Relaxed structures: AlLaO3

One point defect at a time was put into AlLaO3: O vacancy; Al vacancy; La vacancy. The perfect cell has 40 atoms. Its lattice was held, and the atoms relaxed.

A neutral O vacancy in AlLaO3 (R-3c), 40-atom cell, relaxed in PBEsol (Quantum ESPRESSO):
39
Lattice="0 -6.1886 -4.3535 -5.3595 3.0943 -4.3535 5.3595 3.0943 -4.3535" pbc="T T T"
La -0.002 0.002 -11.763
La 2.683 -1.552 -9.578
La -2.675 -1.55 -9.576
O 1.432 0.613 -9.578
O -1.258 0.859 -9.6
La 0.004 3.087 -9.578
O -0.139 -1.58 -9.523
Al 0.003 -0.004 -8.489
O -2.544 -3.055 -7.45
O 2.844 -3.042 -7.47
La -0.015 -3.068 -7.401
O -4.094 -0.864 -7.362
O 1.239 -0.871 -7.352
O 3.933 -0.588 -7.376
La -2.674 1.537 -7.401
La 2.679 1.549 -7.393
O 0.116 1.566 -7.44
O 1.223 4.036 -7.426
O -1.453 3.758 -7.338
Al -2.678 -1.552 -6.313
Al 2.677 -1.55 -6.308
Al -0.005 3.091 -6.31
O -1.242 -2.217 -5.279
O -3.907 2.43 -5.284
O 1.464 2.437 -5.298
O -0.163 -4.691 -5.151
O 1.43 -2.506 -5.244
O -2.794 -0.028 -5.202
La 0 -0.006 -5.226
O 2.529 -0.043 -5.165
O -1.225 2.15 -5.204
O 4.136 2.119 -5.224
Al 0.005 -3.092 -4.138
Al -2.676 1.548 -4.141
Al 2.676 1.545 -4.132
O 0.152 -1.504 -3.11
O -1.467 0.658 -2.978
O 1.22 0.981 -3.047
Al 0.003 0.002 -1.963

A neutral Al vacancy in AlLaO3 (R-3c), 40-atom cell, spin-polarized, relaxed in PBEsol (Quantum ESPRESSO):
{"group": "R-3", "cell": {"a": 10.719, "c": 13.06}, "sites": [["Al", "3b", 0, 0, 0.5], ["Al", "9d", 0, 0.5, 0.5], ["Al", "9e", 0, 0.5, 0], ["La", "6c", 0, 0, 0.24], ["La", "18f", 0.0075, 0.5027, 0.7473], ["O", "18f", 0.0007, 0.2701, 0.2507], ["O", "18f", 0.0015, 0.7708, 0.2499], ["O", "18f", 0.0616, 0.1672, 0.4165], ["O", "18f", 0.0668, 0.892, 0.9133]]}
